Relaxed structures: In2S3

In In2S3, one In atom in 12 was replaced by Na, Ru or Pd. All runs used one cell of 30 atoms, in which the atoms and the lattice relaxed.

Na substituting for In in In2S3 (R-3c), 1 in 12, spin-polarized, relaxed in r2SCAN (VASP):
30
Lattice="-6.5967 0 0 -3.2984 -5.7129 0 0 0 17.9892" pbc="T T T"
In -3.298 -1.904 0.387
S -7.578 -5.52 1.513
S -4.624 -3.803 1.513
S -7.588 -2.103 1.513
In 0 0 2.575
In -6.597 -3.809 3.336
S -5.277 -5.712 4.467
S -8.905 -4 4.467
S -5.608 -1.714 4.467
In -3.298 -1.904 5.554
In 0 0 6.283
S -4.284 -3.631 7.433
S -1.311 -1.895 7.433
S -4.301 -0.188 7.433
In -6.597 -3.809 8.567
In -3.298 -1.904 9.246
S -5.864 -5.487 10.499
S -8.416 -3.604 10.499
S -5.51 -2.335 10.499
Na 0 0 11.556
In -6.597 -3.809 12.674
S -4.246 -3.94 13.541
S -1.062 -1.707 13.541
S -4.587 -0.066 13.541
In -3.298 -1.904 14.742
In 0 0 15.283
S -2.331 -3.653 16.56
S -5.297 -1.868 16.56
S -2.268 -0.192 16.56
In -6.597 -3.809 17.598

Na substituting for In in In2S3 (R-3c), 1 in 12, spin-polarized, relaxed in PBEsol (VASP):
30
Lattice="-6.5691 0 0 -3.2846 -5.689 0 0 0 17.8368" pbc="T T T"
In -3.285 -1.896 0.405
S -7.54 -5.482 1.497
S -4.62 -3.789 1.497
S -7.547 -2.107 1.497
In 0 0 2.549
In -6.569 -3.793 3.333
S -2.308 -3.995 4.43
S -5.591 -1.693 4.43
S -1.955 -0.001 4.43
In -3.285 -1.896 5.51
In 0 0 6.261
S -4.261 -3.6 7.376
S -1.321 -1.891 7.376
S -4.271 -0.199 7.376
In -6.569 -3.793 8.508
In -3.285 -1.896 9.209
S -5.858 -5.456 10.427
S -8.365 -3.577 10.427
S -5.484 -2.345 10.427
Na 0 0 11.368
In -6.569 -3.793 12.548
S -4.213 -3.944 13.408
S -1.047 -1.676 13.408
S -4.594 -0.068 13.408
In -3.285 -1.896 14.592
In 0 0 15.172
S -2.329 -3.623 16.416
S -5.258 -1.861 16.416
S -2.267 -0.205 16.416
In -6.569 -3.793 17.436

Ru substituting for In in In2S3 (R-3c), 1 in 12, spin-polarized, relaxed in r2SCAN (VASP):
30
Lattice="-6.5622 0 0 -3.2811 -5.683 0 0 0 17.5167" pbc="T T T"
In -3.281 -1.894 0.305
S -7.552 -5.499 1.436
S -4.586 -3.791 1.436
S -7.549 -2.076 1.436
In 0 0 2.578
In -6.562 -3.789 3.3
S -5.247 -5.679 4.413
S -8.856 -3.983 4.413
S -5.583 -1.705 4.413
In -3.281 -1.894 5.525
In 0 0 6.297
S -4.26 -3.58 7.377
S -1.332 -1.899 7.377
S -4.252 -0.204 7.377
In -6.562 -3.789 8.438
In -3.281 -1.894 9.31
S -5.372 -5.498 10.287
S -8.638 -3.965 10.287
S -5.677 -1.903 10.287
Ru 0 0 11.43
In -6.562 -3.789 11.97
S -7.972 -5.681 13.011
S -4.219 -4.063 13.011
S -7.496 -1.622 13.011
In -3.281 -1.894 14.034
In 0 0 14.986
S -2.266 -3.562 15.957
S -5.232 -1.94 15.957
S -2.345 -0.182 15.957
In -6.562 -3.789 17.135

Ru substituting for In in In2S3 (R-3c), 1 in 12, spin-polarized, relaxed in PBEsol (VASP):
30
Lattice="-6.5311 0 0 -3.2656 -5.6561 0 0 0 17.3825" pbc="T T T"
In -3.266 -1.885 0.304
S -7.509 -5.462 1.425
S -4.577 -3.772 1.425
S -7.507 -2.078 1.425
In 0 0 2.544
In -6.531 -3.771 3.288
S -5.206 -5.649 4.387
S -8.82 -3.979 4.387
S -5.567 -1.684 4.387
In -3.266 -1.885 5.467
In 0 0 6.275
S -4.227 -3.548 7.334
S -1.345 -1.887 7.334
S -4.225 -0.221 7.334
In -6.531 -3.771 8.367
In -3.266 -1.885 9.263
S -5.326 -5.458 10.213
S -8.595 -3.971 10.213
S -5.672 -1.883 10.213
Ru 0 0 11.337
In -6.531 -3.771 11.888
S -7.973 -5.646 12.903
S -4.186 -4.082 12.903
S -7.434 -1.585 12.903
In -3.266 -1.885 13.868
In 0 0 14.909
S -2.256 -3.52 15.818
S -5.186 -1.942 15.818
S -2.355 -0.194 15.818
In -6.531 -3.771 16.987

Pd substituting for In in In2S3 (R-3c), 1 in 12, spin-polarized, relaxed in r2SCAN (VASP):
30
Lattice="-6.566 0 0 -3.283 -5.6863 0 0 0 17.6333" pbc="T T T"
In -3.283 -1.895 0.335
S -7.555 -5.5 1.453
S -4.592 -3.793 1.453
S -7.551 -2.08 1.453
In 0 0 2.593
In -6.566 -3.791 3.323
S -5.25 -5.684 4.427
S -8.863 -3.984 4.427
S -5.585 -1.705 4.427
In -3.283 -1.895 5.545
In 0 0 6.313
S -4.261 -3.584 7.392
S -1.332 -1.898 7.392
S -4.256 -0.204 7.392
In -6.566 -3.791 8.465
In -3.283 -1.895 9.322
S -5.428 -5.483 10.315
S -8.6 -3.931 10.315
S -5.67 -1.959 10.315
Pd 0 0 11.544
In -6.566 -3.791 12.019
S -7.94 -5.68 13.143
S -4.243 -4.036 13.143
S -7.515 -1.657 13.143
In -3.283 -1.895 14.215
In 0 0 15.073
S -2.277 -3.578 16.101
S -5.243 -1.925 16.101
S -2.329 -0.183 16.101
In -6.566 -3.791 17.264

Pd substituting for In in In2S3 (R-3c), 1 in 12, spin-polarized, relaxed in PBEsol (VASP):
30
Lattice="-6.54 0 0 -3.27 -5.6638 0 0 0 17.5079" pbc="T T T"
In -3.27 -1.888 0.339
S -7.518 -5.467 1.441
S -4.587 -3.777 1.441
S -7.516 -2.084 1.441
In 0 0 2.563
In -6.54 -3.776 3.315
S -5.213 -5.659 4.404
S -8.834 -3.984 4.404
S -5.573 -1.685 4.404
In -3.27 -1.888 5.489
In 0 0 6.293
S -4.234 -3.552 7.353
S -1.347 -1.891 7.353
S -4.229 -0.221 7.353
In -6.54 -3.776 8.386
In -3.27 -1.888 9.283
S -5.38 -5.451 10.247
S -8.57 -3.943 10.247
S -5.669 -1.934 10.247
Pd 0 0 11.463
In -6.54 -3.776 11.93
S -7.94 -5.649 13.036
S -4.218 -4.051 13.036
S -7.463 -1.627 13.036
In -3.27 -1.888 14.071
In 0 0 15.003
S -2.269 -3.542 15.97
S -5.203 -1.928 15.97
S -2.338 -0.194 15.97
In -6.54 -3.776 17.13
